Relaxed structures from a DFT study of interstitial Ti in MoS2 (R3m)

They can include metastable forms and reference structures, such as a clean host or a free molecule. Learned potentials proposed many of the starting structures, and made any amorphous part.

A periodic cell (Mo16S32Ti, charge +1, net moment 3 μB), relaxed in DD-RSH-CAM:
49
Lattice="6.3508 -3.6667 -6.1949 0 7.3333 -6.1949 6.3508 3.6667 6.1949" pbc="T T T"
Ti 7.942 4.564 -9.254
S 6.319 3.629 -7.678
S 4.769 6.389 -7.749
S 7.935 6.432 -7.678
Mo 6.367 1.787 -6.185
Mo 4.732 4.58 -6.187
Mo 7.954 4.552 -6.16
Mo 3.208 7.299 -6.229
Mo 6.315 7.333 -6.19
Mo 9.56 7.312 -6.186
S 6.327 -1.839 -4.7
S 4.754 0.897 -4.657
S 7.942 0.879 -4.652
S 3.172 3.633 -4.65
S 6.336 3.64 -4.653
S 1.587 6.375 -4.709
S 4.754 6.402 -4.652
S 7.934 6.411 -4.657
S 9.549 3.633 -4.646
S 11.127 6.398 -4.648
S 12.686 1.823 -1.551
S 4.758 10.054 -1.552
S 3.191 1.825 -1.549
S 6.356 1.824 -1.543
S 9.523 1.817 -1.535
S 1.59 4.564 -1.547
S 4.774 4.565 -1.535
S 7.941 4.561 -1.536
S 11.11 4.566 -1.533
S 3.215 7.288 -1.488
S 6.357 7.306 -1.537
S 9.524 7.301 -1.541
S 7.936 10.046 -1.544
Mo 1.58 2.747 -0.031
Mo 4.798 2.744 -0.007
Mo 7.934 2.73 0
Mo 11.096 2.742 -0.006
Mo 3.171 5.454 0.01
Mo 6.362 5.48 0.003
Mo 9.523 5.481 0.003
Mo 4.784 8.244 0.01
Mo 7.947 8.192 -0.006
Mo 6.317 10.977 -0.033
S 3.2 1.827 1.491
S 6.36 1.825 1.541
S 9.52 1.821 1.537
S 4.78 4.563 1.538
S 7.942 4.558 1.539
S 6.361 7.303 1.54
